Relaxed structures: CuGaSSe

One point defect at a time was put into CuGaSSe: S vacancy; Se vacancy; S-on-Se antisite. The perfect cell has 32 atoms. Its lattice was held, and the atoms relaxed.

CuGaSSe (I212121), relaxed in PBE (GPAW):
{"group": "I2_12_12_1", "cell": {"a": 5.515, "b": 5.552, "c": 11.007}, "sites": [["Cu", "4c", 0, 0.25, 0.6102], ["Ga", "4c", 0, 0.25, 0.1221], ["S", "4b", 0.25, 0.4977, 0], ["Se", "4a", 0.2377, 0, 0.75]]}

A neutral S vacancy in CuGaSSe (I212121), 32-atom cell, relaxed in PBE (GPAW):
{"group": "C2", "cell": {"a": 11.029, "b": 11.104, "c": 12.311, "beta": 116.61}, "sites": [["Cu", "4c", 0.0566, 0.123, 0.8819], ["Cu", "4c", 0.0718, 0.8851, 0.3825], ["Cu", "4c", 0.0772, 0.6296, 0.8956], ["Cu", "4c", 0.0887, 0.3365, 0.3541], ["Ga", "4c", 0.1313, 0.6235, 0.59], ["Ga", "4c", 0.1856, 0.8822, 0.1249], ["Ga", "4c", 0.1871, 0.124, 0.6189], ["Ga", "4c", 0.189, 0.3745, 0.1224], ["S", "2a", 0, 0.2525, 0], ["S", "2a", 0, 0.7578, 0], ["S", "2b", 0, 0.0011, 0.5], ["S", "4c", 0.2392, 0.7469, 0.4954], ["S", "4c", 0.2436, 0.0021, 0.9958], ["Se", "4c", 0.113, 0.7547, 0.7494], ["Se", "4c", 0.115, 0.5024, 0.2455], ["Se", "4c", 0.1255, 0.2462, 0.7525], ["Se", "4c", 0.1477, 0.0131, 0.2656]]}

A neutral Se vacancy in CuGaSSe (I212121), 32-atom cell, relaxed in PBE (GPAW):
{"group": "C2", "cell": {"a": 11.104, "b": 11.029, "c": 12.328, "beta": 116.77}, "sites": [["Cu", "4c", 0.038, 0.5006, 0.8479], ["Cu", "4c", 0.0595, 0.9976, 0.8648], ["Cu", "4c", 0.0609, 0.7397, 0.3552], ["Cu", "4c", 0.0686, 0.2818, 0.3345], ["Ga", "4c", 0.1333, 0.0031, 0.5944], ["Ga", "4c", 0.1898, 0.5009, 0.6257], ["Ga", "4c", 0.1898, 0.7429, 0.1302], ["Ga", "4c", 0.1935, 0.2522, 0.1295], ["S", "4c", 0.1168, 0.8713, 0.7463], ["S", "4c", 0.1232, 0.1244, 0.2469], ["S", "4c", 0.13, 0.3765, 0.7508], ["S", "4c", 0.1543, 0.6147, 0.265], ["Se", "2a", 0, 0.3807, 0], ["Se", "2a", 0, 0.8744, 0], ["Se", "2b", 0, 0.6315, 0.5], ["Se", "4c", 0.2427, 0.6151, 0.9937], ["Se", "4c", 0.2443, 0.8703, 0.4981]]}

A neutral S-on-Se antisite in CuGaSSe (I212121), 32-atom cell, relaxed in PBE (GPAW):
32
Lattice="5.5521 -5.5145 0 -5.5521 -5.5145 0 0 -5.5145 -11.0067" pbc="T T T"
Se -1.385 -8.213 -10.979
Ga -0.011 -15.169 -9.602
Ga 0.012 -9.668 -9.576
Cu -2.775 -12.426 -9.473
Cu 2.771 -12.408 -9.441
S 1.353 -13.793 -8.238
S -1.381 -11.051 -8.24
S 4.165 -11.009 -8.23
S 1.389 -8.282 -8.23
Cu -2.783 -9.658 -7.039
Ga -0.027 -12.434 -6.874
Cu 2.859 -9.565 -6.942
Ga -0.001 -6.891 -6.914
Se 1.393 -10.966 -5.509
Se -1.388 -8.341 -5.503
S 4.164 -8.279 -5.503
Se 1.383 -5.452 -5.497
Ga -2.775 -6.891 -4.093
Ga 2.803 -6.92 -4.133
Cu -0.083 -4.051 -4.064
Cu 0.007 -9.658 -3.968
S -4.165 -8.282 -2.777
S 1.423 -8.278 -2.769
S -1.389 -5.494 -2.776
S 4.157 -5.537 -2.767
Cu 0.005 -6.894 -1.566
Cu -0.001 -1.397 -1.534
Ga 2.764 -4.154 -1.431
Ga -2.765 -4.14 -1.404
Se -1.391 -8.213 -0.028
Se -4.164 -5.588 0
Se 1.388 -5.596 0
